Relaxed structures: BaTa3O6

One point defect at a time was put into BaTa3O6: O vacancy; Ta vacancy; Ta interstitial. The perfect cell has 30 atoms. Its lattice was held, and the atoms relaxed.

BaTa3O6 (Cm), relaxed in PBEsol:
{"group": "Cm", "cell": {"a": 7.282, "b": 12.177, "c": 2.849, "beta": 105.12}, "sites": [["Ba", "2a", 0.0001, 0, 0.7224], ["O", "4b", 0.009, 0.2168, 0.723], ["O", "4b", 0.1705, 0.3961, 0.4971], ["O", "4b", 0.3206, 0.1128, 0.9305], ["Ta", "2a", 0.033, 0.5, 0.9494], ["Ta", "4b", 0.2334, 0.2335, 0.4162]]}

A neutral O vacancy in BaTa3O6 (Cm), 30-atom cell, relaxed in PBEsol:
29
Lattice="-6.0885 -3.5152 1.8996 0 7.0304 1.8996 -6.0885 3.5152 -4.7491" pbc="T T T"
O -7.459 1.257 -2.779
O -8.718 3.443 -2.743
O -7.302 5.851 -2.687
Ba -6.035 3.58 -2.64
O -9.553 6.956 -1.768
O -10.768 4.736 -1.749
Ta -8.902 1.897 -1.211
Ta -3.238 1.862 -1.158
Ta -6.066 6.829 -1.105
O -9.535 -0.055 -0.866
O -4.711 8.307 -0.777
Ta -2.893 5.376 -0.252
Ta -6.118 -0.221 -0.171
Ta -9.331 5.388 -0.217
O -7.49 1.254 0.146
O -4.713 1.267 0.148
O -8.787 3.431 0.121
O -3.466 3.449 0.13
O -7.36 5.807 0.127
Ba -6.096 3.503 0.204
O -4.846 5.889 0.231
O -7.359 -1.235 1.099
O -4.834 -1.167 1.109
O -1.394 4.767 1.076
O -2.649 6.957 1.069
Ta -3.218 1.871 1.68
Ta -2.863 5.373 2.611
Ta -6.035 -0.237 2.662
Ba -6.09 3.491 3.056

A neutral Ta vacancy in BaTa3O6 (Cm), 30-atom cell, relaxed in PBEsol:
29
Lattice="-6.0885 -3.5152 1.8996 0 7.0304 1.8996 -6.0885 3.5152 -4.7491" pbc="T T T"
O -7.429 5.597 -3.238
O -8.789 3.436 -2.638
Ba -6.082 3.371 -2.612
O -7.652 1.307 -2.521
O -9.454 6.909 -1.761
O -10.89 4.736 -1.7
O -10.902 2.068 -1.316
Ta -8.969 1.878 -1.115
Ta -3.2 1.971 -1.096
O -9.501 -0.025 -0.669
O -4.451 8.365 -0.582
Ta -6.088 -0.178 -0.381
Ta -9.334 5.447 -0.189
Ta -2.932 5.409 -0.145
O -8.808 3.456 0.104
O -7.408 1.335 0.172
O -4.682 1.316 0.185
O -3.495 3.49 0.21
Ba -6.146 3.632 0.226
O -4.764 5.823 0.284
O -7.491 5.785 0.363
O -4.84 -1.153 0.948
O -7.263 -1.142 0.958
O -1.384 4.743 1.12
O -2.582 7.013 1.133
Ta -3.231 1.824 1.708
Ta -6.078 -0.263 2.503
Ta -2.774 5.446 2.649
Ba -6.034 3.543 3.095

A neutral Ta interstitial in BaTa3O6 (Cm), 30-atom cell, relaxed in PBEsol:
31
Lattice="-6.0885 -3.5152 1.8996 0 7.0304 1.8996 -6.0885 3.5152 -4.7491" pbc="T T T"
O -7.284 5.68 -3.18
O -4.832 5.787 -2.929
O -7.672 1.01 -2.677
O -8.716 3.428 -2.665
Ba -6.117 3.34 -2.594
O -9.673 7.074 -1.949
O -5.131 1.293 -1.693
O -10.692 4.801 -1.632
Ta -4.605 7.557 -1.572
Ta -6.61 6.125 -1.352
Ta -8.911 1.901 -1.185
Ta -3.23 1.925 -1.034
O -9.528 0.022 -0.566
O -4.802 5.807 -0.256
Ta -6.003 0.014 -0.222
Ta -2.821 5.409 -0.244
Ta -9.088 5.821 -0.249
O -8.666 3.54 0.055
O -7.439 1.351 0.177
O -3.42 3.506 0.203
Ba -6.033 3.522 0.279
O -4.584 1.385 0.497
O -7.23 5.871 0.548
O -4.82 -1.111 0.945
O -7.286 -1.04 1.061
O -1.343 4.825 1.086
O -2.682 6.982 1.082
Ta -3.132 1.913 1.761
Ta -6.066 -0.108 2.493
Ta -2.809 5.451 2.597
Ba -6.144 3.636 3.146
